Relaxed structures: MgNi2O5

One point defect at a time was put into MgNi2O5: O vacancy (next to 2 Mg and 2 Ni); Mg interstitial. The perfect cell has 32 atoms. Its lattice was held, and the atoms relaxed.

MgNi2O5 (C2221), spin-polarized, relaxed in r2SCAN:
{"group": "C222_1", "cell": {"a": 3.693, "b": 10.579, "c": 10.315}, "sites": [["Mg", "4b", 0, 0.0877, 0.75], ["Ni", "8c", 0.0001, 0.2547, 0.4012], ["O", "4b", 0, 0.3495, 0.25], ["O", "8c", 0, 0.2024, 0.576], ["O", "8c", 0.0012, 0.0938, 0.1814]]}

MgNi2O5 (started in C2221), spin-polarized, relaxed in PBEsol:
{"group": "Cmcm", "cell": {"a": 3.678, "b": 10.542, "c": 10.416}, "sites": [["Mg", "4c", 0, 0.0954, 0.75], ["Ni", "8f", 0, 0.2486, 0.0984], ["O", "4c", 0, 0.3401, 0.25], ["O", "8f", 0, 0.0898, 0.1827], ["O", "8f", 0, 0.2068, 0.5759]]}

MgNi2O5 (started in C2221), spin-polarized, relaxed in r2SCAN+rVV10:
{"group": "Cmcm", "cell": {"a": 3.686, "b": 10.538, "c": 10.264}, "sites": [["Mg", "4c", 0, 0.4135, 0.75], ["Ni", "8f", 0, 0.244, 0.0986], ["O", "4c", 0, 0.1487, 0.25], ["O", "8f", 0, 0.2988, 0.576], ["O", "8f", 0, 0.4053, 0.1809]]}

A neutral O vacancy (next to 2 Mg and 2 Ni) in MgNi2O5 (C2221), 32-atom cell, spin-polarized, relaxed in r2SCAN:
31
Lattice="-1.8466 5.2893 0 7.3863 0 0 -3.6932 0 -10.3146" pbc="T T T"
O -3.571 2.014 -9.403
O -0.073 2.307 -9.359
Ni 1.944 2.526 -9.265
Ni -1.894 2.915 -9.167
O 2.048 4.243 -8.452
O -2.383 4.582 -8.467
Mg 3.68 0.819 -7.736
Mg 0.012 1.084 -7.737
O 1.874 1.458 -7.736
O 2.045 4.243 -7.02
O -2.386 4.583 -7.007
Ni -1.896 2.914 -6.305
Ni 1.942 2.525 -6.207
O 3.813 2.014 -6.068
O -0.074 2.308 -6.115
O 1.867 3.037 -4.388
O -1.814 3.173 -4.375
Ni -0.004 2.738 -4.259
Ni 3.76 2.515 -4.119
O -0.035 0.957 -3.376
O 3.777 0.926 -3.143
O 0.033 3.635 -2.644
Mg -1.814 4.216 -2.575
Mg 1.879 4.218 -2.582
O 3.725 3.636 -2.512
O 0.082 0.926 -2.013
O 3.654 0.958 -1.78
Ni 0.069 2.515 -1.037
Ni 3.69 2.74 -0.898
O 5.561 3.037 -0.77
O 1.881 3.175 -0.781

A neutral O vacancy (next to 2 Mg and 2 Ni) in MgNi2O5 (C2221), 32-atom cell, spin-polarized, relaxed in PBEsol:
31
Lattice="-1.8391 5.2709 0 7.3564 0 0 -3.6782 0 -10.4158" pbc="T T T"
O -3.595 2.133 -9.546
O -0.058 2.335 -9.49
Ni 1.896 2.616 -9.376
Ni -1.855 2.865 -9.177
O 2.023 4.313 -8.519
O -2.273 4.549 -8.529
Mg 3.707 0.979 -7.812
Mg -0.001 1.156 -7.812
O 1.876 1.639 -7.813
O 2.021 4.313 -7.107
O -2.274 4.55 -7.094
Ni -1.855 2.867 -6.446
Ni 1.896 2.617 -6.248
O 3.762 2.133 -6.078
O -0.059 2.335 -6.134
O 1.864 2.968 -4.433
O -1.827 3.087 -4.434
Ni 3.744 2.539 -4.212
Ni -0.021 2.576 -4.24
O -0.073 0.898 -3.322
O 3.78 0.885 -3.271
O 0.022 3.488 -2.606
O 3.7 3.488 -2.602
Mg -1.818 4.18 -2.604
Mg 1.861 4.18 -2.604
O 0.101 0.885 -1.937
O 3.605 0.898 -1.885
Ni 0.066 2.54 -0.996
Ni 3.658 2.576 -0.968
O 5.542 2.968 -0.774
O 1.851 3.088 -0.773

A neutral O vacancy (next to 2 Mg and 2 Ni) in MgNi2O5 (C2221), 32-atom cell, spin-polarized, relaxed in r2SCAN+rVV10:
31
Lattice="-1.8432 5.2689 0 7.3729 0 0 -3.6865 0 -10.2639" pbc="T T T"
O -3.557 1.99 -9.358
O -0.073 2.295 -9.305
Ni 1.945 2.485 -9.22
Ni -1.887 2.905 -9.101
O 2.044 4.2 -8.412
O -2.442 4.562 -8.428
Mg 3.694 0.797 -7.698
Mg 0.004 1.064 -7.698
O 1.874 1.407 -7.698
O 2.042 4.2 -6.983
O -2.442 4.562 -6.967
Ni -1.887 2.904 -6.296
Ni 1.944 2.484 -6.175
O -0.073 2.295 -6.091
O 3.815 1.99 -6.037
O 1.87 3.03 -4.368
O -1.807 3.186 -4.367
Ni -0.002 2.74 -4.242
Ni 3.762 2.52 -4.103
O -0.046 0.967 -3.366
O 3.781 0.936 -3.13
O 0.036 3.641 -2.631
Mg -1.807 4.219 -2.563
Mg 1.88 4.219 -2.569
O 3.723 3.64 -2.501
O 0.099 0.936 -2.003
O 3.648 0.966 -1.766
Ni 0.076 2.52 -1.029
Ni 3.685 2.739 -0.891
O 5.557 3.031 -0.763
O 1.879 3.185 -0.765

A neutral Mg interstitial in MgNi2O5 (C2221), 32-atom cell, spin-polarized, relaxed in r2SCAN:
33
Lattice="-1.8466 5.2893 0 7.3863 0 0 -3.6932 0 -10.3146" pbc="T T T"
O -3.697 2.169 -9.504
O 0.022 2.259 -9.478
Ni -1.843 2.611 -9.34
Ni 1.862 2.742 -9.227
O -1.832 4.337 -8.445
O 2.228 4.399 -8.135
O -1.799 1.705 -7.765
Mg 0.031 0.924 -7.683
Mg 3.713 1.05 -7.694
O 1.844 1.712 -7.663
O -1.143 4.238 -7.187
O 2.911 3.933 -6.922
Ni -1.893 2.814 -6.285
Ni 1.544 2.874 -6.285
O -0.008 1.958 -5.814
O 4.39 1.413 -5.604
Mg 3.156 4.916 -5.098
O -2.549 3.823 -4.813
O 1.451 3.745 -4.7
Ni 4.028 2.379 -4.054
Ni 0.13 2.612 -4.099
O -0.715 1.188 -3.398
O 3.654 0.868 -3.212
O 3.646 3.53 -2.672
O -0.087 3.642 -2.609
Mg -1.934 4.409 -2.645
Mg 1.779 4.238 -2.451
O -0.32 0.993 -2.012
O 3.744 0.875 -1.779
Ni -0.091 2.657 -1.018
Ni 3.711 2.657 -1.002
O 1.804 3.003 -0.848
O 5.497 3.247 -0.751

A neutral Mg interstitial in MgNi2O5 (C2221), 32-atom cell, spin-polarized, relaxed in PBEsol:
33
Lattice="-1.8391 5.2709 0 7.3564 0 0 -3.6782 0 -10.4158" pbc="T T T"
O -3.68 2.197 -9.613
O 0.029 2.295 -9.583
Ni -1.834 2.653 -9.421
Ni 1.859 2.764 -9.33
O -1.846 4.345 -8.478
O 2.243 4.411 -8.219
Mg 0.019 0.984 -7.763
O -1.795 1.774 -7.824
O 1.829 1.767 -7.754
Mg 3.697 1.095 -7.746
O -1.18 4.258 -7.224
O 2.874 3.953 -6.999
Ni -1.915 2.842 -6.327
Ni 1.539 2.883 -6.343
O 0.023 1.951 -5.86
O 4.363 1.426 -5.666
Mg 3.123 4.905 -5.14
O -2.56 3.821 -4.829
O 1.419 3.754 -4.757
Ni 3.998 2.343 -4.093
Ni 0.134 2.585 -4.15
O -0.731 1.19 -3.442
O 3.595 0.829 -3.248
O 3.643 3.435 -2.672
Mg -1.912 4.306 -2.731
O -0.064 3.555 -2.62
Mg 1.791 4.174 -2.472
O -0.262 0.96 -2.112
O 3.779 0.857 -1.819
Ni -0.079 2.585 -1.026
Ni 3.704 2.584 -1.006
O 1.811 2.957 -0.834
O 5.491 3.166 -0.76

A neutral Mg interstitial in MgNi2O5 (C2221), 32-atom cell, spin-polarized, relaxed in r2SCAN+rVV10:
33
Lattice="-1.8432 5.2689 0 7.3729 0 0 -3.6865 0 -10.2639" pbc="T T T"
O -3.691 2.147 -9.459
O 0.026 2.242 -9.431
Ni -1.84 2.586 -9.299
Ni 1.859 2.726 -9.179
O -1.816 4.31 -8.416
O 2.248 4.372 -8.096
O -1.791 1.682 -7.727
Mg 0.037 0.905 -7.648
Mg 3.709 1.032 -7.648
O 1.846 1.692 -7.621
O -1.115 4.21 -7.16
O 2.93 3.904 -6.882
Ni -1.881 2.799 -6.258
Ni 1.553 2.855 -6.247
O -0.002 1.938 -5.785
O 4.38 1.407 -5.579
Mg 3.171 4.906 -5.059
O -2.522 3.814 -4.788
O 1.453 3.733 -4.671
Ni 0.124 2.602 -4.079
Ni 4.015 2.379 -4.037
O -0.757 1.195 -3.384
O 3.612 0.876 -3.195
O 3.636 3.535 -2.664
O -0.094 3.64 -2.597
Mg -1.932 4.407 -2.639
Mg 1.77 4.231 -2.446
O -0.366 0.998 -1.994
O 3.725 0.883 -1.764
Ni -0.095 2.657 -1.013
Ni 3.705 2.661 -0.998
O 1.795 2.992 -0.851
O 5.485 3.257 -0.743
